MgSnZnSe3 (P3m1)

This crystal was modelled from CdSnZnSe3 (P3m1; itself made from CdSe by substitution) by replacing Cd by Mg.

How was it computed?
VASP relaxed the cell in PBEsol, with PBE PAW potentials (Mg, Zn, Se, Sn_d), a 450 eV cutoff, Gaussian smearing of 0.1 eV. A copy was also relaxed with the machine-learned potential PET-OMat-S, r2SCAN (GPAW) and rMS-RPBEl (VASP).

Computing times, on virtual CPUs of a shared Intel Xeon server
Method | k-points | One run
PBEsol (VASP) | 11×11×4 | not given
r2SCAN (GPAW) | 11×11×4 | 4 min on 4 CPUs
rMS-RPBEl (VASP) | 11×11×4 | not given
HSE06 (VASP) | 10×10×4 | not given
PET-OMat-S | n/a | under 1 s on 1 CPU
One run is the wall time to compute the 6-atom cell from scratch, at fixed geometry with those k-points, plus any analysis of its bands, orbitals and charges, which differs between methods. HSE06 (VASP) takes its exact exchange from every second k-point along each axis.

A machine-learned potential finds that this structure, once disturbed, distorts and gains at least 82 meV per atom. rMS-RPBEl is a regularised meta-GGA “made simple”, meant for molecules on metals. The density of states is a broadened average over interpolated bands, and can be 20% or more from the value at the Fermi level itself.

Where are the atoms?
The crystal is trigonal, P3m1 (No. 156), with a = 3.929 Å, c = 9.723 Å. Its sites are Zn 1a (0, 0, 0.008); Se 1b (1/3, 2/3, 0.864), 1a (0, 0, 0.477), 1c (2/3, 1/3, 0.159); Mg 1b (1/3, 2/3, 0.320); Sn 1c (2/3, 1/3, 0.671).

What does the calculation predict?
Method | Formation energy (eV/atom) | Volume per atom (Å³) | Density of states at E_F (states/eV per atom)
PBEsol | −0.670 | 21.66 | 0.06
PET-OMat-S | −0.655 | 22.70 | n/a
r2SCAN | −0.755 | 22.17 | n/a
rMS-RPBEl | −0.578 | 22.50 | 0.03

It has no band gap in PBEsol.

What is known of its stability?
At 0 K, PET-OMat-S finds it unstable against strain.